Crystal record: Ta4VN5 (P-6m2)

Ta4VN5 was built from Ta4NbN5 (P-6m2; itself made from TaN by substitution) by replacing Nb by V.

We optimised the atoms and lattice with plane-wave r2SCAN in VASP, keeping the symmetry. For comparison we relaxed it with the machine-learned potential PET-OMat-S.

Computing times, on virtual CPUs of a shared server
Method | k-points | One run
r2SCAN (VASP) | 14×14×3 | 2.8 min on 2 CPUs
PET-OMat-S | n/a | under 1 s on 1 CPU
One run is the wall time to compute the 10-atom cell from scratch, at fixed geometry with those k-points, plus any analysis of its bands, orbitals and charges, which differs between methods.

The density of states is a broadened average over interpolated bands, and can be 20% or more from the value at the Fermi level itself.

data_Ta4VN5
_symmetry_space_group_name_H-M 'P-6m2'
_symmetry_Int_Tables_number 187
_cell_length_a 2.911
_cell_length_b 2.911
_cell_length_c 14.19
_cell_angle_alpha 90
_cell_angle_beta 90
_cell_angle_gamma 120
loop_
_atom_site_label
_atom_site_fract_x
_atom_site_fract_y
_atom_site_fract_z
N1 0.6667 0.3333 0.2959
N2 0.6667 0.3333 0.0923
N3 0.6667 0.3333 0.5
V1 0 0 0
Ta1 0 0 0.1933
Ta2 0 0 0.3978

Formation energy (eV/atom): r2SCAN gives −1.324, PET-OMat-S gives −1.172
Volume per atom (Å³): r2SCAN gives 10.42, PET-OMat-S gives 10.53
Bulk modulus (GPa): PET-OMat-S gives 331
Density of states at E_F (states/eV per atom): r2SCAN gives 0.05

It has no band gap in r2SCAN, and the states at the Fermi level are mainly Ta d and V d.

At 0 K, PET-OMat-S finds no imaginary vibration in a supercell of 40 atoms.